Relaxed structures: LiCu3MnSe4

One point defect at a time was put into LiCu3MnSe4: Li vacancy; Cu vacancy. The perfect cell has 36 atoms. Its lattice was held, and the atoms relaxed.

LiCu3MnSe4 (P-43m), spin-polarized, relaxed in r2SCAN:
{"group": "P-43m", "cell": {"a": 5.674}, "sites": [["Cu", "3c", 0, 0.5, 0.5], ["Li", "1a", 0, 0, 0], ["Mn", "1b", 0.5, 0.5, 0.5], ["Se", "4e", 0.2546, 0.2546, 0.7454]]}

A neutral Li vacancy in LiCu3MnSe4 (P-43m), 36-atom cell, spin-polarized, relaxed in r2SCAN:
{"group": "I-43m", "cell": {"a": 11.347}, "sites": [["Cu", "24g", 0.0004, 0.2477, 0.7523], ["Li", "6b", 0, 0, 0.5], ["Mn", "8c", 0.2472, 0.2472, 0.7528], ["Se", "8c", 0.1251, 0.1251, 0.8749], ["Se", "24g", 0.1275, 0.371, 0.629]]}

A neutral Li vacancy in LiCu3MnSe4 (P-43m), 36-atom cell, spin-polarized, relaxed in PBEsol:
{"group": "I-43m", "cell": {"a": 11.19}, "sites": [["Cu", "24g", 0.0001, 0.2477, 0.7523], ["Li", "6b", 0, 0, 0.5], ["Mn", "8c", 0.2468, 0.2468, 0.7532], ["Se", "8c", 0.1254, 0.1254, 0.8746], ["Se", "24g", 0.1283, 0.3698, 0.6302]]}

A neutral Cu vacancy in LiCu3MnSe4 (P-43m), 36-atom cell, spin-polarized, relaxed in r2SCAN:
{"group": "I-42m", "cell": {"a": 11.347, "c": 11.347}, "sites": [["Cu", "2a", 0, 0, 0], ["Cu", "4c", 0, 0.5, 0], ["Cu", "16j", 0.0043, 0.2501, 0.7534], ["Li", "8i", 0.2478, 0.2478, 0.5023], ["Mn", "4d", 0, 0.5, 0.25], ["Mn", "4e", 0, 0, 0.2553], ["Se", "8i", 0.1215, 0.1215, 0.128], ["Se", "8i", 0.1244, 0.1244, 0.6345], ["Se", "16j", 0.1197, 0.3749, 0.3732]]}

A neutral Cu vacancy in LiCu3MnSe4 (P-43m), 36-atom cell, spin-polarized, relaxed in PBEsol:
{"group": "I-42m", "cell": {"a": 11.19, "c": 11.19}, "sites": [["Cu", "2a", 0, 0, 0], ["Cu", "4c", 0, 0.5, 0], ["Cu", "16j", 0.0037, 0.2489, 0.7507], ["Li", "8i", 0.2446, 0.2446, 0.5051], ["Mn", "4d", 0, 0.5, 0.25], ["Mn", "4e", 0, 0, 0.2478], ["Se", "8i", 0.1148, 0.1148, 0.6289], ["Se", "8i", 0.1214, 0.1214, 0.1279], ["Se", "16j", 0.1205, 0.3763, 0.3719]]}
